Crystal record: TiRh2Sn (I4/mmm)

TiRh2Sn was derived from TiPd2Sn (I4/mmm) by replacing Pd by Rh.

Method
We optimised the atoms and lattice with plane-wave PBEsol in our DFT code, keeping the symmetry. For comparison we relaxed it with the machine-learned potential PET-MAD-S 1.6.

Computing times, on virtual CPUs of a shared AMD EPYC server
Method | k-points | One run
PBEsol (our DFT code) | 12×12×12 | 29 s on 1 CPU
r2SCAN (our DFT code) | 12×12×12 | 23 s on 1 CPU
MS1 (VASP) | 12×12×12 | not given
HISS (our DFT code) | 10×10×10 | 58 s on 6 CPUs
HSE06 (our DFT code) | 10×10×10 | 66 s on 6 CPUs
PET-MAD-S 1.6 | n/a | under 1 s on 1 CPU
One run is the wall time to compute the 4-atom cell from scratch, at fixed geometry with those k-points, plus any analysis of its bands, orbitals and charges, which differs between methods.

The plasma energy is the unscreened one, from the bands' slopes on the Fermi surface, which was sampled on a fine grid of its own, and not on the k-mesh. It is not the plasmon's energy, which is shifted by transitions between bands. Among metals that have been measured, Drude fits to optical data mostly come within 10% of such values for simple and noble metals. They are up to about 40% lower for transition metals and their compounds, and lower still for strongly correlated ones. The mean over directions is a root mean square, and can be far from the value in any one direction: here the values in the basal plane and along c differ by a factor of up to 2.5. The product ρλ of resistivity and mean free path follows from the Fermi surface alone, which was sampled on a fine grid of its own, and not on the k-mesh. It assumes one mean free path λ for all electrons, and gives neither ρ nor λ by itself. The smaller it is, the less resistivity a thin film's or wire's surfaces add. As a guide to real films it is rough: among metals that have been measured, fits to resistivity against thickness match it for some, and are larger for most, at times tenfold. The mean over directions is a harmonic one, and can be far from the value in any one direction: here the values in the basal plane and along c differ by a factor of up to 3.2.

Structure
The crystal is tetragonal (I4/mmm). Its primitive cell in extended XYZ format, in Å:
4
Lattice="-2.0432 2.0432 3.6554 2.0432 -2.0432 3.6554 2.0432 2.0432 -3.6554" pbc="T T T"
Ti 0 0 0
Rh 0 2.043 1.828
Rh 2.043 0 1.828
Sn 0 0 3.655

Properties
Method | Formation energy (eV/atom) | Volume per atom (Å³) | Drude plasma energy (mean over directions), in eV | Resistivity times mean free path, ρλ (mean over directions), in 10⁻¹⁶ Ω m²
PBEsol | −0.766 | 15.26 | 2.72 | 24.5
PET-MAD-S 1.6 | −0.768 | 15.57 | n/a | n/a

It has no band gap in PBEsol, and the states at the Fermi level are mainly Ti d and Rh d. It has none in HISS or HSE06 either. r2SCAN in our DFT code disagrees on the resistivity times mean free path, ρλ (mean over directions), giving 31.8 × 10⁻¹⁶ Ω m².

Stability
At 0 K, PBEsol finds no imaginary vibration in a supercell of 256 atoms.